Relaxed structures: Na2TeO3

Films of Na2TeO3 with (100) faces were cut to different thicknesses. Each has the bulk's composition, and bare surfaces. The in-plane lattice was held at the bulk's, and all atoms relaxed.

Na2TeO3 (Pma2), relaxed in r2SCAN (VASP):
{"group": "Pma2", "cell": {"a": 10.505, "b": 4.823, "c": 3.762}, "sites": [["Na", "4d", 0.0996, 0.2516, 0.0325], ["O", "2c", 0.25, 0.3463, 0.5222], ["O", "4d", 0.1128, 0.7482, 0.1318], ["Te", "2c", 0.25, 0.7354, 0.4561]]}

Na2TeO3 (Pma2), relaxed in PBE (VASP):
{"group": "Pma2", "cell": {"a": 10.698, "b": 4.892, "c": 3.816}, "sites": [["Na", "4d", 0.0997, 0.2529, 0.0343], ["O", "2c", 0.25, 0.3449, 0.5212], ["O", "4d", 0.1134, 0.7503, 0.1312], ["Te", "2c", 0.25, 0.7338, 0.4548]]}

The (100) surface of Na2TeO3 (Pma2), 5.3 Å film, relaxed in r2SCAN (VASP) (doubtful):
6
Lattice="4.8223 0 0 0 3.7607 0 0 0 16.1962" pbc="T T F"
Na 3.608 0.076 6.587
O 1.208 0.532 6.644
Te 1.264 1.733 8.098
O 3.161 1.967 8.098
Na 3.608 0.076 9.609
O 1.208 0.532 9.553

The (100) surface of Na2TeO3 (Pma2), 5.3 Å film, relaxed in PBE (VASP):
6
Lattice="4.8921 0 0 0 3.8163 0 0 0 16.1962" pbc="T T F"
Na 3.652 0.078 6.567
O 1.22 0.542 6.622
Te 1.294 1.754 8.098
O 3.22 1.993 8.098
Na 3.652 0.078 9.629
O 1.22 0.542 9.574

The (100) surface of Na2TeO3 (Pma2), 10.6 Å film, relaxed in r2SCAN (VASP):
12
Lattice="4.8223 0 0 0 3.7607 0 0 0 21.5064" pbc="T T F"
Na 3.613 0.057 6.627
O 1.208 0.507 6.662
Te 1.275 1.725 8.096
O 3.163 1.961 8.085
O 1.222 0.526 9.561
Na 3.611 0.139 9.72
Na 1.211 0.139 11.787
O 3.6 0.526 11.945
Te 3.547 1.725 13.41
O 1.659 1.961 13.422
O 3.615 0.507 14.844
Na 1.21 0.057 14.88

The (100) surface of Na2TeO3 (Pma2), 10.6 Å film, relaxed in PBE (VASP):
12
Lattice="4.8921 0 0 0 3.8163 0 0 0 21.5064" pbc="T T F"
Na 3.652 0.05 6.554
O 1.205 0.506 6.589
Te 1.295 1.742 8.038
O 3.21 1.98 8.022
O 1.227 0.534 9.528
Na 3.654 0.175 9.704
Na 1.238 0.175 11.803
O 3.666 0.534 11.978
Te 3.597 1.742 13.469
O 1.682 1.98 13.484
O 3.687 0.506 14.918
Na 1.241 0.05 14.953

The (100) surface of Na2TeO3 (Pma2), 15.9 Å film, relaxed in r2SCAN (VASP):
18
Lattice="4.8223 0 0 0 3.7607 0 0 0 26.8166" pbc="T T F"
Na 3.606 0.031 6.664
O 1.201 0.485 6.693
Te 1.269 1.705 8.126
O 3.157 1.941 8.113
O 1.22 0.505 9.591
Na 3.61 0.132 9.743
Na 1.214 0.153 11.828
O 3.608 0.539 11.965
Te 3.547 1.758 13.408
O 1.67 2.005 13.408
O 3.608 0.539 14.851
Na 1.214 0.153 14.988
Na 3.61 0.132 17.074
O 1.22 0.505 17.225
Te 1.269 1.705 18.69
O 3.157 1.941 18.703
O 1.201 0.485 20.123
Na 3.606 0.031 20.153

The (100) surface of Na2TeO3 (Pma2), 15.9 Å film, relaxed in PBE (VASP):
18
Lattice="4.8921 0 0 0 3.8163 0 0 0 26.8166" pbc="T T F"
Na 3.652 0.046 6.529
O 1.205 0.501 6.567
Te 1.296 1.736 8.017
O 3.211 1.976 7.999
O 1.23 0.527 9.507
Na 3.656 0.165 9.672
Na 1.24 0.145 11.79
O 3.674 0.513 11.946
Te 3.593 1.748 13.408
O 1.69 1.999 13.408
O 3.674 0.513 14.87
Na 1.24 0.145 15.027
Na 3.656 0.165 17.145
O 1.23 0.527 17.31
Te 1.296 1.736 18.799
O 3.211 1.976 18.817
O 1.205 0.501 20.25
Na 3.652 0.046 20.287

The (100) surface of Na2TeO3 (Pma2), 21.2 Å film, relaxed in r2SCAN (VASP) (doubtful):
24
Lattice="4.8223 0 0 0 3.7607 0 0 0 32.1268" pbc="T T F"
Na 3.618 0.041 6.689
O 1.211 0.485 6.732
O 3.171 1.943 8.148
Te 1.284 1.704 8.167
O 1.237 0.502 9.63
Na 3.622 0.117 9.775
Na 1.242 0.139 11.865
O 3.63 0.52 12.001
Te 3.56 1.738 13.445
O 1.683 1.988 13.435
O 3.611 0.516 14.886
Na 1.211 0.136 15.006
Na 3.611 0.136 17.121
O 1.211 0.516 17.241
Te 1.262 1.738 18.682
O 3.139 1.988 18.692
O 1.192 0.52 20.126
Na 3.58 0.139 20.261
Na 1.2 0.117 22.352
O 3.585 0.502 22.496
Te 3.539 1.704 23.96
O 1.651 1.943 23.978
Na 1.204 0.041 25.438
O 3.611 0.485 25.395

The (100) surface of Na2TeO3 (Pma2), 21.2 Å film, relaxed in PBE (VASP):
24
Lattice="4.8921 0 0 0 3.8163 0 0 0 32.1268" pbc="T T F"
Na 3.654 0.044 6.504
O 1.206 0.499 6.538
Te 1.298 1.734 7.989
O 3.212 1.974 7.971
O 1.23 0.525 9.479
Na 3.657 0.165 9.647
Na 1.24 0.143 11.763
O 3.675 0.51 11.922
Te 3.592 1.742 13.386
O 1.689 1.994 13.382
O 3.671 0.507 14.847
Na 1.238 0.138 14.995
Na 3.654 0.138 17.132
O 1.221 0.507 17.279
Te 1.301 1.742 18.741
O 3.203 1.994 18.744
O 1.217 0.51 20.205
Na 3.652 0.143 20.364
Na 1.235 0.165 22.48
O 3.662 0.525 22.648
Te 3.595 1.734 24.138
O 1.68 1.974 24.155
Na 1.238 0.044 25.622
O 3.686 0.499 25.589
